Relaxed structures: In2Ga2Se3S

In In2Ga2Se3S, every In atom was replaced by Li, Ag, Au or Tl. Each began in the structure of In2Ga2Se3S, and the atoms and the lattice relaxed within its symmetry.

Li2Ga2Se3S (Fmm2), unstable to distortion according to a learned potential, relaxed in PBEsol (VASP):
{"group": "Fmm2", "cell": {"a": 6.173, "b": 10.258, "c": 10.026}, "sites": [["Ga", "8d", 0.2466, 0, 0.5039], ["Li", "8b", 0.25, 0.25, 0.2494], ["S", "4a", 0, 0, 0.6756], ["Se", "4a", 0, 0, 0.3163], ["Se", "8c", 0, 0.1814, 0.0008]]}

Ag2Ga2Se3S (Fmm2), unstable to distortion according to a learned potential, relaxed in PBEsol (VASP):
{"group": "Fmm2", "cell": {"a": 6.089, "b": 10.555, "c": 10.0}, "sites": [["Ag", "8b", 0.25, 0.25, 0.2539], ["Ga", "8d", 0.2472, 0, 0.5025], ["S", "4a", 0, 0, 0.674], ["Se", "4a", 0, 0, 0.313], ["Se", "8c", 0, 0.1796, 0.0001]]}

Au2Ga2Se3S (Fmm2), unstable to distortion according to a learned potential, relaxed in PBEsol (VASP):
{"group": "Fmm2", "cell": {"a": 6.021, "b": 14.241, "c": 11.661}, "sites": [["Au", "8b", 0.25, 0.25, 0.417], ["Ga", "8d", 0.2298, 0, 0.926], ["S", "4a", 0, 0, 0.0773], ["Se", "4a", 0, 0, 0.7624], ["Se", "8c", 0, 0.1272, 0.4871]]}

Tl2Ga2Se3S (Fmm2), unstable to distortion according to a learned potential, relaxed in PBEsol (VASP):
{"group": "Fmm2", "cell": {"a": 6.335, "b": 11.113, "c": 11.241}, "sites": [["Ga", "8d", 0.2459, 0, 0.4975], ["S", "4a", 0, 0, 0.3463], ["Se", "4a", 0, 0, 0.6648], ["Se", "8c", 0, 0.1651, 0.9981], ["Tl", "8b", 0.25, 0.25, 0.2489]]}

Ag2Ga2Se3S (Fmm2), held on the lattice of In2Ga2Se3S, relaxed in r2SCAN (VASP):
{"group": "Fmm2", "cell": {"a": 6.269, "b": 11.376, "c": 11.438}, "sites": [["Ag", "8b", 0.25, 0.25, 0.1907], ["Ga", "8d", 0.2413, 0, 0.5182], ["S", "4a", 0, 0, 0.3706], ["Se", "4a", 0, 0, 0.6876], ["Se", "8c", 0, 0.1623, 0.0119]]}

Ag2Ga2Se3S (Fmm2), held on the lattice of In2Ga2Se3S, relaxed in PBEsol (VASP):
{"group": "Fmm2", "cell": {"a": 6.226, "b": 11.058, "c": 11.165}, "sites": [["Ag", "8b", 0.25, 0.25, 0.1917], ["Ga", "8d", 0.2412, 0, 0.5185], ["S", "4a", 0, 0, 0.3664], ["Se", "4a", 0, 0, 0.6938], ["Se", "8c", 0, 0.1678, 0.0097]]}
